Relaxed structures: SrCa3Au4

One point defect at a time was put into SrCa3Au4: Ca vacancy (site 1 of 3); Ca-on-Au antisite; Ca interstitial. The perfect cell has 32 atoms. Its lattice was held, and the atoms relaxed.

SrCa3Au4 (P4/mmm), relaxed in r2SCAN:
{"group": "P4/mmm", "cell": {"a": 5.199, "c": 7.263}, "sites": [["Au", "4i", 0, 0.5, 0.2644], ["Ca", "1b", 0, 0, 0.5], ["Ca", "1c", 0.5, 0.5, 0], ["Ca", "1d", 0.5, 0.5, 0.5], ["Sr", "1a", 0, 0, 0]]}

SrCa3Au4 (P4/mmm), relaxed in PBEsol:
{"group": "P4/mmm", "cell": {"a": 5.144, "c": 7.176}, "sites": [["Au", "4i", 0, 0.5, 0.2644], ["Ca", "1b", 0, 0, 0.5], ["Ca", "1c", 0.5, 0.5, 0], ["Ca", "1d", 0.5, 0.5, 0.5], ["Sr", "1a", 0, 0, 0]]}

A neutral Ca vacancy (site 1 of 3) in SrCa3Au4 (P4/mmm), 32-atom cell, relaxed in r2SCAN:
{"group": "I4/mmm", "cell": {"a": 10.398, "c": 14.526}, "sites": [["Au", "16n", 0, 0.2449, 0.1173], ["Au", "16n", 0, 0.2628, 0.3777], ["Ca", "2a", 0, 0, 0], ["Ca", "4c", 0, 0.5, 0], ["Ca", "8f", 0.25, 0.25, 0.25], ["Ca", "8h", 0.2424, 0.2424, 0.5], ["Sr", "4d", 0, 0.5, 0.25], ["Sr", "4e", 0, 0, 0.2659]]}

A neutral Ca vacancy (site 1 of 3) in SrCa3Au4 (P4/mmm), 32-atom cell, relaxed in PBEsol:
{"group": "I4/mmm", "cell": {"a": 10.287, "c": 14.352}, "sites": [["Au", "16n", 0, 0.2449, 0.1173], ["Au", "16n", 0, 0.2622, 0.3781], ["Ca", "2a", 0, 0, 0], ["Ca", "4c", 0, 0.5, 0], ["Ca", "8f", 0.25, 0.25, 0.25], ["Ca", "8h", 0.2428, 0.2428, 0.5], ["Sr", "4d", 0, 0.5, 0.25], ["Sr", "4e", 0, 0, 0.2655]]}

A neutral Ca-on-Au antisite in SrCa3Au4 (P4/mmm), 32-atom cell, relaxed in r2SCAN:
32
Lattice="5.1991 5.1991 7.2628 -5.1991 5.1991 -7.2628 -5.1991 5.1991 7.2628" pbc="T T T"
Au -5.199 7.799 -2.171
Au -2.606 5.192 -1.92
Sr -5.199 5.246 0.033
Ca -7.76 7.799 0.032
Ca -2.638 7.799 0.032
Sr -5.199 10.351 0.033
Ca 0 2.6 1.88
Au -2.411 4.969 1.913
Au -5.199 7.799 1.897
Au 0 7.799 1.904
Au -7.987 10.628 1.913
Au -2.411 10.628 1.913
Ca -5.199 5.249 3.605
Ca -7.753 7.799 3.595
Ca -2.646 7.799 3.595
Ca -5.199 10.348 3.605
Ca 0 5.383 3.738
Ca 0 10.214 3.738
Ca -7.646 12.998 3.745
Ca -2.752 12.998 3.745
Au -2.593 5.206 5.343
Au 2.593 5.206 5.343
Au -2.593 10.391 5.343
Au -5.199 12.998 5.331
Au 0 7.799 5.407
Au -5.199 7.799 5.665
Ca -2.444 7.799 7.142
Ca 2.444 7.799 7.142
Sr -5.199 10.555 7.162
Sr -5.199 15.44 7.162
Au 0 7.799 9.164
Au -2.788 10.168 9.176

A neutral Ca-on-Au antisite in SrCa3Au4 (P4/mmm), 32-atom cell, relaxed in PBEsol:
32
Lattice="5.1437 5.1437 7.176 -5.1437 5.1437 -7.176 -5.1437 5.1437 7.176" pbc="T T T"
Au -5.144 7.716 -2.115
Au -2.578 5.137 -1.895
Sr -5.144 5.189 0.03
Ca -7.683 7.716 0.028
Ca -2.605 7.716 0.028
Sr -5.144 10.242 0.03
Ca 0 2.572 1.857
Au -2.411 4.946 1.891
Au -5.144 7.716 1.877
Au 0 7.716 1.881
Au -7.877 10.485 1.891
Au -2.411 10.485 1.891
Ca -5.144 5.188 3.565
Ca -7.675 7.716 3.556
Ca -2.612 7.716 3.556
Ca -5.144 10.244 3.565
Ca 0 5.316 3.689
Ca 0 10.116 3.689
Ca -7.569 12.859 3.695
Ca -2.718 12.859 3.695
Au -2.566 5.15 5.281
Au 2.566 5.15 5.281
Au 0 7.716 5.336
Au -2.566 10.281 5.281
Au -5.144 12.859 5.276
Au -5.144 7.716 5.554
Ca -2.42 7.716 7.062
Ca 2.42 7.716 7.062
Sr -5.144 10.434 7.081
Sr -5.144 15.285 7.081
Au 0 7.716 9.052
Au -2.733 10.09 9.067

A neutral Ca interstitial in SrCa3Au4 (P4/mmm), 32-atom cell, relaxed in r2SCAN:
{"group": "C2/m", "cell": {"a": 14.526, "b": 14.705, "c": 10.335, "beta": 134.65}, "sites": [["Au", "8j", 0.0051, 0.3686, 0.7397], ["Au", "8j", 0.0093, 0.1032, 0.773], ["Au", "8j", 0.2062, 0.3518, 0.707], ["Au", "8j", 0.2484, 0.3687, 0.2421], ["Ca", "2b", 0, 0.5, 0], ["Ca", "2c", 0, 0, 0.5], ["Ca", "2d", 0, 0.5, 0.5], ["Ca", "4e", 0.25, 0.25, 0], ["Ca", "4f", 0.25, 0.25, 0.5], ["Ca", "4h", 0, 0.2273, 0.5], ["Ca", "4i", 0.1333, 0, 0.1316], ["Ca", "4i", 0.2312, 0.5, 0.0053], ["Sr", "4g", 0, 0.244, 0], ["Sr", "4i", 0.235, 0.5, 0.4624]]}

A neutral Ca interstitial in SrCa3Au4 (P4/mmm), 32-atom cell, relaxed in PBEsol:
{"group": "C2/m", "cell": {"a": 14.352, "b": 14.549, "c": 10.218, "beta": 134.61}, "sites": [["Au", "8j", 0.0044, 0.3675, 0.7374], ["Au", "8j", 0.0097, 0.1034, 0.7724], ["Au", "8j", 0.2052, 0.3513, 0.7063], ["Au", "8j", 0.2466, 0.3688, 0.2399], ["Ca", "2b", 0, 0.5, 0], ["Ca", "2c", 0, 0, 0.5], ["Ca", "2d", 0, 0.5, 0.5], ["Ca", "4e", 0.25, 0.25, 0], ["Ca", "4f", 0.25, 0.25, 0.5], ["Ca", "4h", 0, 0.2255, 0.5], ["Ca", "4i", 0.1334, 0, 0.1327], ["Ca", "4i", 0.2304, 0.5, 0.0028], ["Sr", "4g", 0, 0.2431, 0], ["Sr", "4i", 0.2348, 0.5, 0.4624]]}
